MoTi2NbN4 (R3m)

MoTi2NbN4 was built from CrV2NbN4 (R3m; itself made from NbN by substitution) by replacing V by Ti, then replacing Cr by Mo.

Method
VASP relaxed the cell in r2SCAN, with PBE PAW potentials (N, Ti_sv, Nb_sv, Mo_sv), a 520 eV cutoff, Gaussian smearing of 0.1 eV. A copy was also relaxed with PBEsol (VASP) and the machine-learned potential SevenNet-0.

Computing times, on virtual CPUs of a shared Intel Xeon server
Method | k-points | One run
r2SCAN (VASP) | 13×13×13 | 3.6 min on 12 CPUs
PBEsol (VASP) | 13×13×13 | 3.5 min on 2 CPUs
TASK (VASP) | 13×13×13 | 18 min on 8 CPUs
TPSS (VASP) | 13×13×13 | 4.5 min on 8 CPUs
SevenNet-0 | n/a | under 1 s on 1 CPU
One run is the wall time to compute the 8-atom cell from scratch, at fixed geometry with those k-points, plus any analysis of its bands, orbitals and charges, which differs between methods.

A machine-learned potential finds that this structure, once disturbed, distorts and gains at least 32 meV per atom. The density of states is a broadened average over interpolated bands, and can be 20% or more from the value at the Fermi level itself.

Structure
The crystal is trigonal (R3m). Its primitive cell in extended XYZ format, in Å:
8
Lattice="1.5062 2.6089 0 -1.5062 2.6089 0 0 -1.7392 10.1505" pbc="T T T"
N 0 0 0.128
N 0 0 7.626
N 0 1.739 4.938
N 0 3.478 2.517
Ti 0 0 3.782
Ti 0 1.739 1.289
Mo 0 1.739 8.988
Nb 0 3.478 6.259

Properties
Method | Formation energy (eV/atom) | Volume per atom (Å³) | Bulk modulus (GPa) | Density of states at E_F (states/eV per atom)
r2SCAN | −1.330 | 9.97 | n/a | 0.46
PBEsol | −1.361 | 9.74 | n/a | 0.47
SevenNet-0 | −1.180 | 10.18 | 252 | n/a

It has no band gap in r2SCAN, and the states at the Fermi level are mainly Ti d and Mo d.

Stability
At 0 K, SevenNet-0 finds it unstable, with imaginary vibration in a supercell of 32 atoms (down to 161i cm⁻¹).